Ti15In6Bi2As (Fmmm)

Ti15In6Bi2As was derived from Ti5In2Bi (I4/mmm) by replacing 33.3% of the Bi by As in an ordered pattern.

Method
The geometry is from r2SCAN (our DFT code, 500 eV cutoff) under symmetry constraints. Single-point runs followed with the hybrid HSE06 (our DFT code). Values from PBEsol (our DFT code) follow a separate relaxation.

Computing times, on virtual CPUs of a shared AMD EPYC server
Method | k-points | One run
r2SCAN (our DFT code) | 6×6×6 | 3.1 min on 2 CPUs
r2SCAN (VASP) | 6×6×6 | not given
PBEsol (our DFT code) | 6×6×6 | 2.2 min on 2 CPUs
r2SCAN+rVV10 (our DFT code) | 6×6×6 | 58 s on 4 CPUs
HSE06 (our DFT code) | 6×6×6 | 2.2 min on 16 CPUs
HSE12 (our DFT code) | 6×6×6 | 2.3 min on 16 CPUs
One run is the wall time to compute the 24-atom cell from scratch, at fixed geometry with those k-points, plus any analysis of its bands, orbitals and charges, which differs between methods.

HSE06 tends to make a metal's bands too wide and its moments too large, so a GGA is often nearer to measurement. The density of states is a broadened average over interpolated bands, and can be 20% or more from the value at the Fermi level itself.

Structure
The crystal is orthorhombic, Fmmm (No. 69), with a = 5.903 Å, b = 16.812 Å, c = 17.694 Å. Its sites are Ti 4a (0, 0, 0), 8i (0, 0, 0.3407), 32p (0.258, 0.1183, 0.0803), 16k (1/4, 0.1249, 1/4); In 8h (0, 0.2470, 0), 16m (0, 0.2506, 0.1648); As 4b (0, 0, 1/2); Bi 8i (0, 0, 0.1699).

Properties
Formation energy (eV/atom): r2SCAN gives −0.269, PBEsol gives −0.257
Volume per atom (Å³): r2SCAN gives 18.29, PBEsol gives 17.78
Bulk modulus (GPa): PBEsol gives 116
Density of states within 0.4 eV of E_F (states/eV per atom): r2SCAN gives 0.82, HSE06 gives 0.52, PBEsol gives 0.92
Shear modulus (GPa): PBEsol gives 57
Debye temperature from elasticity (K): PBEsol gives 353

It has no band gap in r2SCAN, and the states at the Fermi level are mainly Ti d. It has none in HSE06 or HSE12 either.

Stability
At 0 K, PBEsol finds no imaginary vibration at the zone centre. Its r2SCAN energy of mixing from Ti5In2Bi and Ti5In2As in the I4/mmm structure is +6 meV/atom.